Relaxed structures: W3Ni2N

In W3Ni2N, one N atom in 4 was replaced by C, O or P. All runs used one cell of 24 atoms, in which the atoms and the lattice relaxed.

W3Ni2N (P4132), relaxed in r2SCAN+rVV10:
{"group": "P4_132", "cell": {"a": 6.609}, "sites": [["N", "4a", 0.125, 0.625, 0.875], ["Ni", "8c", 0.0658, 0.0658, 0.0658], ["W", "12d", 0.0502, 0.875, 0.6998]]}

W3Ni2N (P4132), relaxed in HISS:
{"group": "P4_132", "cell": {"a": 6.58}, "sites": [["N", "4a", 0.125, 0.625, 0.875], ["Ni", "8c", 0.0652, 0.0652, 0.0652], ["W", "12d", 0.0503, 0.875, 0.6997]]}

W3Ni2N (P4132), relaxed in HSE06:
{"group": "P4_132", "cell": {"a": 6.604}, "sites": [["N", "4a", 0.125, 0.625, 0.875], ["Ni", "8c", 0.0654, 0.0654, 0.0654], ["W", "12d", 0.0501, 0.875, 0.6999]]}

C substituting for N in W3Ni2N (P4132), 1 in 4, relaxed in r2SCAN:
{"group": "R32", "cell": {"a": 9.389, "c": 11.478}, "sites": [["C", "3a", 0, 0, 0], ["N", "9e", 0, 0.2483, 0.5], ["Ni", "6c", 0, 0, 0.3091], ["Ni", "18f", 0.0454, 0.5895, 0.3972], ["W", "9d", 0, 0.4237, 0], ["W", "9e", 0, 0.8251, 0.5], ["W", "18f", 0.0571, 0.1907, 0.1174]]}

C substituting for N in W3Ni2N (P4132), 1 in 4, relaxed in PBEsol:
{"group": "R32", "cell": {"a": 9.355, "c": 11.438}, "sites": [["C", "3a", 0, 0, 0], ["N", "9e", 0, 0.2484, 0.5], ["Ni", "6c", 0, 0, 0.3093], ["Ni", "18f", 0.0452, 0.589, 0.3971], ["W", "9d", 0, 0.4235, 0], ["W", "9e", 0, 0.8254, 0.5], ["W", "18f", 0.0569, 0.191, 0.1173]]}

C substituting for N in W3Ni2N (P4132), 1 in 4, relaxed in r2SCAN+rVV10:
{"group": "R32", "cell": {"a": 9.367, "c": 11.451}, "sites": [["C", "3a", 0, 0, 0], ["N", "9e", 0, 0.2482, 0.5], ["Ni", "6c", 0, 0, 0.3093], ["Ni", "18f", 0.0453, 0.5893, 0.3971], ["W", "9d", 0, 0.4239, 0], ["W", "9e", 0, 0.825, 0.5], ["W", "18f", 0.0567, 0.1907, 0.1175]]}

C substituting for N in W3Ni2N (P4132), 1 in 4, relaxed in HSE06:
{"group": "R32", "cell": {"a": 9.361, "c": 11.445}, "sites": [["C", "3a", 0, 0, 0], ["N", "9e", 0, 0.2481, 0.5], ["Ni", "6c", 0, 0, 0.3097], ["Ni", "18f", 0.0451, 0.5888, 0.397], ["W", "9d", 0, 0.4237, 0], ["W", "9e", 0, 0.8251, 0.5], ["W", "18f", 0.0564, 0.1908, 0.1174]]}

O substituting for N in W3Ni2N (P4132), 1 in 4, relaxed in r2SCAN:
{"group": "R32", "cell": {"a": 9.365, "c": 11.503}, "sites": [["N", "9e", 0, 0.2506, 0.5], ["Ni", "6c", 0, 0, 0.3086], ["Ni", "18f", 0.0412, 0.5855, 0.3965], ["O", "3a", 0, 0, 0], ["W", "9d", 0, 0.4263, 0], ["W", "9e", 0, 0.8245, 0.5], ["W", "18f", 0.0606, 0.1943, 0.1181]]}

O substituting for N in W3Ni2N (P4132), 1 in 4, relaxed in PBEsol:
{"group": "R32", "cell": {"a": 9.332, "c": 11.456}, "sites": [["N", "9e", 0, 0.2505, 0.5], ["Ni", "6c", 0, 0, 0.3088], ["Ni", "18f", 0.0412, 0.5853, 0.3964], ["O", "3a", 0, 0, 0], ["W", "9d", 0, 0.4259, 0], ["W", "9e", 0, 0.8247, 0.5], ["W", "18f", 0.06, 0.1941, 0.1179]]}

O substituting for N in W3Ni2N (P4132), 1 in 4, relaxed in r2SCAN+rVV10:
{"group": "R32", "cell": {"a": 9.338, "c": 11.477}, "sites": [["N", "9e", 0, 0.2506, 0.5], ["Ni", "6c", 0, 0, 0.3089], ["Ni", "18f", 0.0413, 0.5854, 0.3966], ["O", "3a", 0, 0, 0], ["W", "9d", 0, 0.4265, 0], ["W", "9e", 0, 0.8245, 0.5], ["W", "18f", 0.0604, 0.1941, 0.118]]}

O substituting for N in W3Ni2N (P4132), 1 in 4, relaxed in HSE06:
{"group": "R32", "cell": {"a": 9.33, "c": 11.472}, "sites": [["N", "9e", 0, 0.2505, 0.5], ["Ni", "6c", 0, 0, 0.3094], ["Ni", "18f", 0.041, 0.5849, 0.3965], ["O", "3a", 0, 0, 0], ["W", "9d", 0, 0.4265, 0], ["W", "9e", 0, 0.8245, 0.5], ["W", "18f", 0.0605, 0.1943, 0.1179]]}

P substituting for N in W3Ni2N (P4132), 1 in 4, relaxed in r2SCAN:
{"group": "R32", "cell": {"a": 9.473, "c": 11.743}, "sites": [["N", "9e", 0, 0.2407, 0.5], ["Ni", "6c", 0, 0, 0.3106], ["Ni", "18f", 0.0441, 0.589, 0.3966], ["P", "3a", 0, 0, 0], ["W", "9d", 0, 0.4238, 0], ["W", "9e", 0, 0.8241, 0.5], ["W", "18f", 0.0523, 0.196, 0.1299]]}

P substituting for N in W3Ni2N (P4132), 1 in 4, relaxed in PBEsol:
{"group": "R32", "cell": {"a": 9.44, "c": 11.7}, "sites": [["N", "9e", 0, 0.241, 0.5], ["Ni", "6c", 0, 0, 0.3111], ["Ni", "18f", 0.0436, 0.5884, 0.3964], ["P", "3a", 0, 0, 0], ["W", "9d", 0, 0.4232, 0], ["W", "9e", 0, 0.8245, 0.5], ["W", "18f", 0.0525, 0.1963, 0.13]]}

P substituting for N in W3Ni2N (P4132), 1 in 4, relaxed in r2SCAN+rVV10:
{"group": "R32", "cell": {"a": 9.45, "c": 11.712}, "sites": [["N", "9e", 0, 0.2407, 0.5], ["Ni", "6c", 0, 0, 0.3109], ["Ni", "18f", 0.0439, 0.5887, 0.3965], ["P", "3a", 0, 0, 0], ["W", "9d", 0, 0.4237, 0], ["W", "9e", 0, 0.8239, 0.5], ["W", "18f", 0.0522, 0.1959, 0.1299]]}

P substituting for N in W3Ni2N (P4132), 1 in 4, relaxed in HISS:
{"group": "R32", "cell": {"a": 9.41, "c": 11.658}, "sites": [["N", "9e", 0, 0.2404, 0.5], ["Ni", "6c", 0, 0, 0.3108], ["Ni", "18f", 0.0429, 0.587, 0.3961], ["P", "3a", 0, 0, 0], ["W", "9d", 0, 0.4241, 0], ["W", "9e", 0, 0.8242, 0.5], ["W", "18f", 0.0528, 0.1967, 0.1297]]}

P substituting for N in W3Ni2N (P4132), 1 in 4, relaxed in HSE06:
{"group": "R32", "cell": {"a": 9.446, "c": 11.706}, "sites": [["N", "9e", 0, 0.2405, 0.5], ["Ni", "6c", 0, 0, 0.3107], ["Ni", "18f", 0.0432, 0.5875, 0.3962], ["P", "3a", 0, 0, 0], ["W", "9d", 0, 0.4239, 0], ["W", "9e", 0, 0.8243, 0.5], ["W", "18f", 0.0528, 0.1967, 0.1298]]}
